Relaxed structures: In4O4SeS

Biaxial strain was applied to In4O4SeS in the (0001) plane. Positive strain is tensile. The atoms and the rest of the lattice relaxed, so that the only stress is the imposed one.

In4O4SeS (P-6m2), relaxed in r2SCAN (VASP):
{"group": "P-6m2", "cell": {"a": 3.67, "c": 13.171}, "sites": [["In", "2h", "1/3", "2/3", 0.3626], ["In", "2i", "2/3", "1/3", 0.1472], ["O", "2h", "1/3", "2/3", 0.1898], ["O", "2i", "2/3", "1/3", 0.3199], ["S", "1b", 0, 0, 0.5], ["Se", "1a", 0, 0, 0]]}

In4O4SeS (P-6m2), relaxed in PBEsol (Quantum ESPRESSO):
{"group": "P-6m2", "cell": {"a": 3.653, "c": 13.085}, "sites": [["In", "2h", "1/3", "2/3", 0.3631], ["In", "2i", "2/3", "1/3", 0.1472], ["O", "2h", "1/3", "2/3", 0.1901], ["O", "2i", "2/3", "1/3", 0.3202], ["S", "1b", 0, 0, 0.5], ["Se", "1a", 0, 0, 0]]}

In4O4SeS (P-6m2), relaxed in LDA (VASP):
{"group": "P-6m2", "cell": {"a": 3.633, "c": 12.993}, "sites": [["In", "2h", "1/3", "2/3", 0.3632], ["In", "2i", "2/3", "1/3", 0.147], ["O", "2h", "1/3", "2/3", 0.1901], ["O", "2i", "2/3", "1/3", 0.32], ["S", "1b", 0, 0, 0.5], ["Se", "1a", 0, 0, 0]]}

In4O4SeS (P-6m2), relaxed in AM05 (SIESTA):
{"group": "P-6m2", "cell": {"a": 3.7, "c": 13.151}, "sites": [["In", "2h", "1/3", "2/3", 0.3634], ["In", "2i", "2/3", "1/3", 0.147], ["O", "2h", "1/3", "2/3", 0.19], ["O", "2i", "2/3", "1/3", 0.3203], ["S", "1b", 0, 0, 0.5], ["Se", "1a", 0, 0, 0]]}

In4O4SeS (P-6m2), -1% biaxial strain in the (0001) plane, relaxed in r2SCAN (VASP):
{"group": "P-6m2", "cell": {"a": 3.633, "c": 13.296}, "sites": [["In", "2h", "1/3", "2/3", 0.3632], ["In", "2i", "2/3", "1/3", 0.1466], ["O", "2h", "1/3", "2/3", 0.19], ["O", "2i", "2/3", "1/3", 0.3197], ["S", "1b", 0, 0, 0.5], ["Se", "1a", 0, 0, 0]]}

In4O4SeS (P-6m2), -1% biaxial strain in the (0001) plane, relaxed in PBEsol (Quantum ESPRESSO):
{"group": "P-6m2", "cell": {"a": 3.617, "c": 13.215}, "sites": [["In", "2h", "1/3", "2/3", 0.3636], ["In", "2i", "2/3", "1/3", 0.1467], ["O", "2h", "1/3", "2/3", 0.1904], ["O", "2i", "2/3", "1/3", 0.3198], ["S", "1b", 0, 0, 0.5], ["Se", "1a", 0, 0, 0]]}

In4O4SeS (P-6m2), -1% biaxial strain in the (0001) plane, relaxed in LDA (VASP):
{"group": "P-6m2", "cell": {"a": 3.597, "c": 13.122}, "sites": [["In", "2h", "1/3", "2/3", 0.3637], ["In", "2i", "2/3", "1/3", 0.1465], ["O", "2h", "1/3", "2/3", 0.1905], ["O", "2i", "2/3", "1/3", 0.3196], ["S", "1b", 0, 0, 0.5], ["Se", "1a", 0, 0, 0]]}

In4O4SeS (P-6m2), -1% biaxial strain in the (0001) plane, relaxed in AM05 (SIESTA):
{"group": "P-6m2", "cell": {"a": 3.663, "c": 13.282}, "sites": [["In", "2h", "1/3", "2/3", 0.3639], ["In", "2i", "2/3", "1/3", 0.1465], ["O", "2h", "1/3", "2/3", 0.1906], ["O", "2i", "2/3", "1/3", 0.3198], ["S", "1b", 0, 0, 0.5], ["Se", "1a", 0, 0, 0]]}

In4O4SeS (P-6m2), -0.5% biaxial strain in the (0001) plane, relaxed in r2SCAN (VASP):
{"group": "P-6m2", "cell": {"a": 3.652, "c": 13.232}, "sites": [["In", "2h", "1/3", "2/3", 0.3629], ["In", "2i", "2/3", "1/3", 0.1469], ["O", "2h", "1/3", "2/3", 0.1899], ["O", "2i", "2/3", "1/3", 0.3198], ["S", "1b", 0, 0, 0.5], ["Se", "1a", 0, 0, 0]]}

In4O4SeS (P-6m2), -0.5% biaxial strain in the (0001) plane, relaxed in PBEsol (Quantum ESPRESSO):
{"group": "P-6m2", "cell": {"a": 3.635, "c": 13.149}, "sites": [["In", "2h", "1/3", "2/3", 0.3634], ["In", "2i", "2/3", "1/3", 0.147], ["O", "2h", "1/3", "2/3", 0.1903], ["O", "2i", "2/3", "1/3", 0.32], ["S", "1b", 0, 0, 0.5], ["Se", "1a", 0, 0, 0]]}

In4O4SeS (P-6m2), -0.5% biaxial strain in the (0001) plane, relaxed in LDA (VASP):
{"group": "P-6m2", "cell": {"a": 3.615, "c": 13.056}, "sites": [["In", "2h", "1/3", "2/3", 0.3634], ["In", "2i", "2/3", "1/3", 0.1467], ["O", "2h", "1/3", "2/3", 0.1903], ["O", "2i", "2/3", "1/3", 0.3198], ["S", "1b", 0, 0, 0.5], ["Se", "1a", 0, 0, 0]]}

In4O4SeS (P-6m2), -0.5% biaxial strain in the (0001) plane, relaxed in AM05 (SIESTA):
{"group": "P-6m2", "cell": {"a": 3.681, "c": 13.217}, "sites": [["In", "2h", "1/3", "2/3", 0.3636], ["In", "2i", "2/3", "1/3", 0.1467], ["O", "2h", "1/3", "2/3", 0.1903], ["O", "2i", "2/3", "1/3", 0.32], ["S", "1b", 0, 0, 0.5], ["Se", "1a", 0, 0, 0]]}

In4O4SeS (P-6m2), +0.5% biaxial strain in the (0001) plane, relaxed in r2SCAN (VASP):
{"group": "P-6m2", "cell": {"a": 3.688, "c": 13.11}, "sites": [["In", "2h", "1/3", "2/3", 0.3624], ["In", "2i", "2/3", "1/3", 0.1474], ["O", "2h", "1/3", "2/3", 0.1896], ["O", "2i", "2/3", "1/3", 0.3201], ["S", "1b", 0, 0, 0.5], ["Se", "1a", 0, 0, 0]]}

In4O4SeS (P-6m2), +0.5% biaxial strain in the (0001) plane, relaxed in PBEsol (Quantum ESPRESSO):
{"group": "P-6m2", "cell": {"a": 3.671, "c": 13.023}, "sites": [["In", "2h", "1/3", "2/3", 0.3629], ["In", "2i", "2/3", "1/3", 0.1474], ["O", "2h", "1/3", "2/3", 0.1899], ["O", "2i", "2/3", "1/3", 0.3204], ["S", "1b", 0, 0, 0.5], ["Se", "1a", 0, 0, 0]]}

In4O4SeS (P-6m2), +0.5% biaxial strain in the (0001) plane, relaxed in LDA (VASP):
{"group": "P-6m2", "cell": {"a": 3.651, "c": 12.931}, "sites": [["In", "2h", "1/3", "2/3", 0.363], ["In", "2i", "2/3", "1/3", 0.1472], ["O", "2h", "1/3", "2/3", 0.1899], ["O", "2i", "2/3", "1/3", 0.3203], ["S", "1b", 0, 0, 0.5], ["Se", "1a", 0, 0, 0]]}

In4O4SeS (P-6m2), +0.5% biaxial strain in the (0001) plane, relaxed in AM05 (SIESTA):
{"group": "P-6m2", "cell": {"a": 3.718, "c": 13.089}, "sites": [["In", "2h", "1/3", "2/3", 0.3631], ["In", "2i", "2/3", "1/3", 0.1471], ["O", "2h", "1/3", "2/3", 0.1897], ["O", "2i", "2/3", "1/3", 0.3205], ["S", "1b", 0, 0, 0.5], ["Se", "1a", 0, 0, 0]]}

In4O4SeS (P-6m2), +1% biaxial strain in the (0001) plane, relaxed in r2SCAN (VASP):
{"group": "P-6m2", "cell": {"a": 3.707, "c": 13.051}, "sites": [["In", "2h", "1/3", "2/3", 0.3622], ["In", "2i", "2/3", "1/3", 0.1476], ["O", "2h", "1/3", "2/3", 0.1894], ["O", "2i", "2/3", "1/3", 0.3203], ["S", "1b", 0, 0, 0.5], ["Se", "1a", 0, 0, 0]]}

In4O4SeS (P-6m2), +1% biaxial strain in the (0001) plane, relaxed in PBEsol (Quantum ESPRESSO):
{"group": "P-6m2", "cell": {"a": 3.69, "c": 12.962}, "sites": [["In", "2h", "1/3", "2/3", 0.3626], ["In", "2i", "2/3", "1/3", 0.1476], ["O", "2h", "1/3", "2/3", 0.1896], ["O", "2i", "2/3", "1/3", 0.3205], ["S", "1b", 0, 0, 0.5], ["Se", "1a", 0, 0, 0]]}

In4O4SeS (P-6m2), +1% biaxial strain in the (0001) plane, relaxed in LDA (VASP):
{"group": "P-6m2", "cell": {"a": 3.669, "c": 12.87}, "sites": [["In", "2h", "1/3", "2/3", 0.3628], ["In", "2i", "2/3", "1/3", 0.1473], ["O", "2h", "1/3", "2/3", 0.1896], ["O", "2i", "2/3", "1/3", 0.3205], ["S", "1b", 0, 0, 0.5], ["Se", "1a", 0, 0, 0]]}

In4O4SeS (P-6m2), +1% biaxial strain in the (0001) plane, relaxed in AM05 (SIESTA):
{"group": "P-6m2", "cell": {"a": 3.737, "c": 13.03}, "sites": [["In", "2h", "1/3", "2/3", 0.3629], ["In", "2i", "2/3", "1/3", 0.1473], ["O", "2h", "1/3", "2/3", 0.1895], ["O", "2i", "2/3", "1/3", 0.3208], ["S", "1b", 0, 0, 0.5], ["Se", "1a", 0, 0, 0]]}

In4O4SeS (P-6m2), +1% biaxial strain in the (0001) plane, other dimensions held, relaxed in r2SCAN (VASP):
{"group": "P-6m2", "cell": {"a": 3.707, "c": 13.173}, "sites": [["In", "2h", "1/3", "2/3", 0.3621], ["In", "2i", "2/3", "1/3", 0.1478], ["O", "2h", "1/3", "2/3", 0.1897], ["O", "2i", "2/3", "1/3", 0.32], ["S", "1b", 0, 0, 0.5], ["Se", "1a", 0, 0, 0]]}

In4O4SeS (P-6m2), +1% biaxial strain in the (0001) plane, other dimensions held, relaxed in PBEsol (Quantum ESPRESSO):
{"group": "P-6m2", "cell": {"a": 3.69, "c": 13.085}, "sites": [["In", "2h", "1/3", "2/3", 0.3626], ["In", "2i", "2/3", "1/3", 0.1478], ["O", "2h", "1/3", "2/3", 0.19], ["O", "2i", "2/3", "1/3", 0.3203], ["S", "1b", 0, 0, 0.5], ["Se", "1a", 0, 0, 0]]}

In4O4SeS (P-6m2), +1% biaxial strain in the (0001) plane, other dimensions held, relaxed in LDA (VASP):
{"group": "P-6m2", "cell": {"a": 3.669, "c": 12.993}, "sites": [["In", "2h", "1/3", "2/3", 0.3627], ["In", "2i", "2/3", "1/3", 0.1476], ["O", "2h", "1/3", "2/3", 0.19], ["O", "2i", "2/3", "1/3", 0.3202], ["S", "1b", 0, 0, 0.5], ["Se", "1a", 0, 0, 0]]}

In4O4SeS (P-6m2), +1% biaxial strain in the (0001) plane, other dimensions held, relaxed in AM05 (SIESTA):
{"group": "P-6m2", "cell": {"a": 3.737, "c": 13.152}, "sites": [["In", "2h", "1/3", "2/3", 0.3628], ["In", "2i", "2/3", "1/3", 0.1475], ["O", "2h", "1/3", "2/3", 0.1899], ["O", "2i", "2/3", "1/3", 0.3204], ["S", "1b", 0, 0, 0.5], ["Se", "1a", 0, 0, 0]]}
